Mg2AgO6Br (R3)

Mg2AgO6Br was modelled from Mg2AgO6I (R3) by rearranging the Mg and I atoms into a pattern of space group R3, then replacing I by Br.

We optimised the atoms and lattice with plane-wave r2SCAN in VASP, keeping the symmetry. We then ran RPA@r2SCAN (VASP) on the result. For comparison we relaxed it with the machine-learned potential SevenNet-l3i5.

Computing times, on virtual CPUs of a shared AMD EPYC server
Method | k-points | One run
r2SCAN (VASP) | 7×7×7 | 4.8 min on 1 CPU
SCAN (VASP) | 7×7×7 | 6.8 min on 1 CPU
HSE06 (VASP) | 4×4×4 | 8.6 min on 16 CPUs
HSE03 (VASP) | 4×4×4 | 8 min on 16 CPUs
RPA@r2SCAN (VASP) | n/a | 81 min on 16 CPUs
SevenNet-l3i5 | n/a | under 1 s on 1 CPU
One run is the wall time to compute the 10-atom cell from scratch, at fixed geometry with those k-points, plus any analysis of its bands, orbitals and charges, which differs between methods. The RPA's time for a cell covers about twenty starts of its program, on the primitive cell and several k-meshes, which count as one run.

A machine-learned potential finds that this structure, once disturbed, distorts and gains at least 68 meV per atom. The formation energy's elemental references include the Br2 molecule. The RPA's numerical error is about 5 meV per atom in a crystal with a clear gap and 15 in one without, or at times three times that, so it doesn't resolve smaller differences. Optical values are for the mean permittivity over polarisations, from direct transitions, broadened by 0.1 eV or more, and lack excitons, local fields and phonons. They have a k-mesh of their own (12×12×12), which can leave them a few per cent off. In tests on known crystals, the index and extinction at 193 nm were typically 0.1 off, and at times 0.6. A review of the runs doubts the reflectance at 589 nm, refractive index at 589 nm, extinction coefficient at 193 nm, band gap and formation energy from r2SCAN (VASP), as the cell's symmetry or starting geometry may have kept it from a lower structure.

The crystal is trigonal (R3). Its primitive cell in extended XYZ format, in Å:
10
Lattice="2.6685 1.5407 4.5772 -2.6685 1.5407 4.5772 0 -3.0813 4.5772" pbc="T T T"
O -1.039 -1.597 7.433
O -0.863 1.698 7.433
O 1.902 -0.101 7.433
O 0.808 -1.246 5.144
O -1.483 -0.077 5.144
O 0.675 1.323 5.144
Mg 0 0 10.621
Mg 0 0 6.758
Br 0 0 3.925
Ag 0 0 13.432

Property | Method and value
Formation energy (eV/atom) | r2SCAN gives −0.923, RPA@r2SCAN gives −0.845, SevenNet-l3i5 gives −0.829
Volume per atom (Å³) | r2SCAN gives 11.29, SevenNet-l3i5 gives 11.27
Reflectance at 589 nm (%) | r2SCAN gives 28.5
Refractive index at 589 nm | r2SCAN gives 2.54
Extinction coefficient at 193 nm | r2SCAN gives 1.67

It has no band gap in r2SCAN, and the states at the Fermi level are mainly O p and Ag d.

At 0 K, SevenNet-l3i5 finds no imaginary vibration in a supercell of 80 atoms.